Relaxed structures: Zr3Ge

One point defect at a time was put into Zr3Ge: Zr-on-Ge antisite; Zr vacancy (4-fold site); Zr interstitial. The perfect cell has 32 atoms. Its lattice was held, and the atoms relaxed.

Zr3Ge (P1), relaxed in r2SCAN:
32
Lattice="5.5648 -5.5648 2.734 5.5648 5.5648 -2.734 0 0 10.9361" pbc="T T T"
Zr 5.889 4.025 -1.48
Zr 6.769 0.903 -0.104
Zr 3.553 2.401 -0.005
Ge 6.016 3.272 1.207
Ge 8.837 -0.452 1.528
Ge 2.293 0.452 1.527
Zr 3.163 -2.012 2.739
Zr 7.966 2.012 2.739
Zr 6.467 -1.203 2.837
Zr 4.661 1.205 2.838
Zr 5.24 -4.025 3.988
Zr 5.889 4.025 3.988
Zr 9.59 -0.324 4.214
Zr 1.54 0.324 4.215
Zr 4.362 -0.903 5.364
Zr 6.769 0.903 5.364
Zr 7.577 -2.402 5.463
Zr 3.553 2.401 5.463
Ge 5.113 -3.272 6.674
Ge 6.016 3.272 6.675
Ge 8.837 -0.452 6.996
Ge 2.293 0.452 6.995
Zr 3.163 -2.012 8.207
Zr 7.966 2.012 8.207
Zr 6.467 -1.203 8.305
Zr 4.661 1.205 8.306
Zr 5.24 -4.025 9.456
Zr 9.59 -0.324 9.682
Zr 1.54 0.324 9.683
Zr 4.362 -0.903 10.832
Zr 7.577 -2.402 10.931
Ge 5.113 -3.272 12.142

Zr3Ge (P1), relaxed in PBEsol:
32
Lattice="5.5004 -5.5004 2.7001 5.5004 5.5004 -2.7001 0 0 10.8003" pbc="T T T"
Zr 5.806 3.982 -1.461
Zr 6.688 0.883 -0.097
Zr 3.498 2.383 -0.02
Ge 5.932 3.222 1.195
Ge 8.722 -0.433 1.506
Ge 2.279 0.433 1.506
Zr 3.117 -2.002 2.72
Zr 7.883 2.002 2.719
Zr 6.384 -1.187 2.797
Zr 4.617 1.187 2.797
Zr 5.195 -3.982 3.938
Zr 5.806 3.982 3.939
Zr 9.482 -0.306 4.162
Zr 1.518 0.306 4.162
Zr 4.314 -0.883 5.302
Zr 6.688 0.883 5.303
Zr 7.502 -2.383 5.381
Zr 3.498 2.383 5.381
Ge 5.067 -3.221 6.594
Ge 5.932 3.222 6.595
Ge 8.722 -0.433 6.906
Ge 2.279 0.433 6.906
Zr 3.117 -2.002 8.12
Zr 7.883 2.002 8.12
Zr 6.384 -1.187 8.198
Zr 4.617 1.187 8.198
Zr 5.195 -3.982 9.338
Zr 9.482 -0.306 9.562
Zr 1.518 0.306 9.562
Zr 4.314 -0.883 10.702
Zr 7.502 -2.383 10.781
Ge 5.067 -3.221 11.994

A neutral Zr-on-Ge antisite in Zr3Ge (P1), 32-atom cell, relaxed in r2SCAN:
32
Lattice="5.5648 -5.5648 2.734 5.5648 5.5648 -2.734 0 0 10.9361" pbc="T T T"
Zr 5.822 4.017 -1.444
Zr 6.733 0.89 -0.046
Zr 3.531 2.449 -0.015
Ge 5.983 3.271 1.255
Ge 8.81 -0.434 1.535
Zr 2.553 0.289 1.486
Zr 3.15 -2.199 2.829
Zr 6.454 -1.193 2.809
Zr 7.961 2.012 2.75
Zr 4.72 1.315 2.912
Zr 5.323 -4.072 4.008
Zr 5.877 4.048 3.999
Zr 9.564 -0.293 4.221
Zr 1.487 0.308 4.202
Zr 4.353 -0.871 5.363
Zr 6.733 0.922 5.37
Zr 7.518 -2.331 5.491
Zr 3.528 2.433 5.452
Ge 5.08 -3.249 6.67
Ge 5.963 3.277 6.69
Ge 8.827 -0.38 6.994
Ge 2.295 0.45 6.961
Zr 3.156 -2.007 8.199
Zr 7.979 2.129 8.239
Zr 6.482 -1.199 8.289
Zr 4.653 1.213 8.258
Zr 5.252 -3.994 9.448
Zr 1.505 0.286 9.598
Zr 9.525 -0.296 9.685
Zr 4.537 -1.068 10.681
Zr 7.583 -2.405 10.929
Ge 5.135 -3.317 12.159

A neutral Zr-on-Ge antisite in Zr3Ge (P1), 32-atom cell, relaxed in PBEsol:
32
Lattice="5.5004 -5.5004 2.7001 5.5004 5.5004 -2.7001 0 0 10.8003" pbc="T T T"
Zr 5.708 3.948 -1.417
Zr 6.635 0.883 -0.052
Zr 3.467 2.425 -0.016
Ge 5.897 3.226 1.248
Ge 8.69 -0.398 1.504
Zr 2.522 0.216 1.455
Zr 7.881 2.012 2.726
Zr 3.118 -2.203 2.811
Zr 6.365 -1.153 2.768
Zr 4.638 1.294 2.883
Zr 5.292 -4.03 3.955
Zr 5.782 4.008 3.954
Zr 1.478 0.294 4.148
Zr 9.449 -0.272 4.16
Zr 4.31 -0.855 5.315
Zr 6.65 0.91 5.306
Zr 7.456 -2.313 5.401
Zr 3.469 2.424 5.381
Ge 5.051 -3.205 6.586
Ge 5.885 3.234 6.613
Ge 8.71 -0.347 6.898
Ge 2.278 0.432 6.872
Zr 3.117 -1.998 8.099
Zr 4.606 1.191 8.147
Zr 6.403 -1.185 8.174
Zr 7.898 2.129 8.151
Zr 5.213 -3.953 9.335
Zr 1.505 0.261 9.492
Zr 9.417 -0.273 9.56
Zr 4.504 -1.046 10.549
Zr 7.515 -2.386 10.787
Ge 5.101 -3.27 12.015

A neutral Zr vacancy (4-fold site) in Zr3Ge (P1), 32-atom cell, relaxed in r2SCAN:
31
Lattice="5.5648 -5.5648 2.734 5.5648 5.5648 -2.734 0 0 10.9361" pbc="T T T"
Zr 5.896 4.009 -1.509
Zr 6.781 0.903 -0.065
Zr 3.552 2.411 0.012
Ge 6.062 3.295 1.216
Ge 8.858 -0.471 1.525
Ge 2.265 0.477 1.564
Zr 4.726 1.228 2.73
Zr 3.105 -1.903 2.797
Zr 6.451 -1.184 2.828
Zr 7.959 1.959 2.772
Zr 5.183 -3.976 3.969
Zr 5.94 4.02 3.961
Zr 9.638 -0.326 4.207
Zr 4.372 -0.952 5.436
Zr 6.753 0.875 5.36
Zr 3.422 2.385 5.418
Zr 7.579 -2.444 5.474
Ge 5.996 3.256 6.64
Ge 5.188 -3.315 6.706
Ge 8.87 -0.462 6.962
Ge 2.287 0.44 7.043
Zr 3.176 -2.022 8.201
Zr 7.977 2.008 8.2
Zr 6.474 -1.158 8.313
Zr 4.667 1.212 8.252
Zr 5.288 -4.011 9.453
Zr 9.594 -0.342 9.667
Zr 1.517 0.334 9.706
Zr 7.57 -2.409 10.92
Zr 4.325 -0.893 10.857
Ge 5.064 -3.255 12.149

A neutral Zr vacancy (4-fold site) in Zr3Ge (P1), 32-atom cell, relaxed in PBEsol:
31
Lattice="5.5004 -5.5004 2.7001 5.5004 5.5004 -2.7001 0 0 10.8003" pbc="T T T"
Zr 5.817 3.959 -1.489
Zr 6.7 0.888 -0.064
Zr 3.499 2.385 0.001
Ge 5.983 3.252 1.204
Ge 8.744 -0.457 1.496
Ge 2.229 0.466 1.567
Zr 4.662 1.211 2.71
Zr 3.072 -1.891 2.78
Zr 6.374 -1.169 2.785
Zr 7.882 1.95 2.75
Zr 5.136 -3.935 3.919
Zr 5.855 3.977 3.915
Zr 9.533 -0.31 4.144
Zr 6.672 0.858 5.287
Zr 3.381 2.358 5.327
Zr 7.501 -2.4 5.38
Zr 4.328 -0.926 5.371
Ge 5.159 -3.271 6.629
Ge 5.907 3.204 6.559
Ge 8.754 -0.441 6.87
Ge 2.276 0.421 6.942
Zr 3.132 -2.013 8.111
Zr 7.89 1.995 8.105
Zr 6.395 -1.145 8.205
Zr 4.616 1.189 8.163
Zr 5.236 -3.971 9.345
Zr 9.483 -0.325 9.541
Zr 1.498 0.31 9.586
Zr 4.27 -0.872 10.731
Zr 7.494 -2.396 10.77
Ge 5.017 -3.207 12.002

A neutral Zr interstitial in Zr3Ge (P1), 32-atom cell, relaxed in r2SCAN:
33
Lattice="5.5648 -5.5648 2.734 5.5648 5.5648 -2.734 0 0 10.9361" pbc="T T T"
Zr 5.946 3.96 -1.368
Zr 6.817 0.924 -0.15
Zr 3.517 2.424 0.075
Ge 6.005 3.132 1.304
Ge 9.028 -0.37 1.472
Ge 2.451 0.267 1.549
Zr 6.517 -1.223 2.195
Zr 3.298 -2.127 2.776
Zr 8.09 1.981 2.771
Zr 4.941 0.951 2.865
Zr 2.627 2.599 3.107
Zr 5.521 -4.002 4.016
Zr 5.95 3.96 4.035
Zr 9.712 -0.288 4.178
Zr 1.536 0.104 4.252
Zr 6.778 -1.231 4.831
Zr 4.099 -0.817 5.481
Zr 6.832 1.265 5.486
Zr 3.638 2.402 5.657
Ge 5.295 -3.197 6.63
Ge 6.059 3.416 6.802
Ge 8.915 -0.462 6.939
Ge 2.261 0.456 7.083
Zr 3.271 -1.969 8.234
Zr 6.584 -1.199 8.222
Zr 8.007 1.991 8.209
Zr 4.721 1.196 8.307
Zr 5.304 -4.01 9.392
Zr 9.626 -0.28 9.688
Zr 1.654 0.323 9.756
Zr 4.448 -0.968 10.801
Zr 7.732 -2.457 10.925
Ge 5.154 -3.381 12.076

A neutral Zr interstitial in Zr3Ge (P1), 32-atom cell, relaxed in PBEsol:
33
Lattice="5.5004 -5.5004 2.7001 5.5004 5.5004 -2.7001 0 0 10.8003" pbc="T T T"
Zr 5.861 3.91 -1.338
Zr 6.729 0.906 -0.151
Zr 3.452 2.399 0.071
Ge 5.907 3.077 1.306
Ge 8.924 -0.34 1.436
Ge 2.438 0.234 1.534
Zr 6.445 -1.195 2.152
Zr 8.002 1.969 2.748
Zr 3.247 -2.143 2.763
Zr 4.896 0.905 2.838
Zr 2.65 2.552 3.062
Zr 5.488 -3.956 3.953
Zr 5.863 3.913 4
Zr 9.598 -0.275 4.118
Zr 1.516 0.085 4.202
Zr 6.706 -1.225 4.775
Zr 4.053 -0.805 5.414
Zr 6.746 1.245 5.435
Zr 3.577 2.385 5.593
Ge 5.254 -3.155 6.545
Ge 5.967 3.378 6.735
Ge 8.8 -0.439 6.839
Ge 2.227 0.443 6.995
Zr 3.229 -1.946 8.133
Zr 6.5 -1.167 8.119
Zr 7.92 1.989 8.11
Zr 4.668 1.181 8.193
Zr 5.25 -3.957 9.269
Zr 9.513 -0.25 9.55
Zr 1.634 0.31 9.639
Zr 4.404 -0.948 10.658
Zr 7.656 -2.423 10.776
Ge 5.105 -3.327 11.921
